Computed properties of Y2Sc2InN5 (Cm)

The starting structure is that of ScN (Fm-3m), with 1/5 of the Sc replaced by In and 2/5 of the Sc replaced by Y in one ordered arrangement.

We optimised the atoms and lattice with plane-wave PBEsol in VASP, keeping the symmetry. We then ran LAK (VASP) and PBE (Quantum ESPRESSO) on the result. For comparison we relaxed it with the machine-learned potential PET-OMat-S.

Computing times, on virtual CPUs of a shared server
Method | k-points | One run
PBEsol (VASP) | 6×6×5 | not given
PBE (Quantum ESPRESSO) | 6×6×5 | 3.2 min on 4 CPUs
LAK (VASP) | 6×6×5 | not given
PET-OMat-S | n/a | under 1 s on 1 CPU
One run is the wall time to compute the 10-atom cell from scratch, at fixed geometry with those k-points, plus any analysis of its bands, orbitals and charges, which differs between methods.

The crystal is monoclinic (Cm). Its primitive cell in extended XYZ format, in Å:
10
Lattice="-5.2019 -2.3423 -0.0061 -5.2019 2.3423 -0.0061 5.1958 0 -5.2327" pbc="T T T"
N -8.229 0 -1.089
N -4.198 0 -3.002
N -5.163 0 -0.096
N -1.1 0 -2.09
N 3.087 0 -4.201
Sc -6.236 0 -2.065
Sc -3.122 0 -1.067
Y -2.077 0 -4.211
Y 1.026 0 -3.133
In -0.023 0 -0.033

Y has 6 N at 2.32 to 2.44 Å; Sc has 6 N at 2.21 to 2.40 Å; In has 6 N at 2.32 to 2.50 Å.

At 0 K, PET-OMat-S finds no imaginary vibration in a supercell of 80 atoms.

Property | Method and value
Band gap (eV) | PBEsol gives 0.96, LAK gives 1.61, PBE gives 1.05
Formation energy (eV/atom) | PBEsol gives −1.508, PET-OMat-S gives −1.403
Volume per atom (Å³) | PBEsol gives 12.77, PET-OMat-S gives 13.17
Bulk modulus (GPa) | PET-OMat-S gives 163
Harmonic-mean hole mass (m_e) | PBEsol gives 0.46, LAK gives 0.50

In PBEsol the gap is indirect; the valence edge is mainly N p; the conduction edge is mainly Sc d and Y d.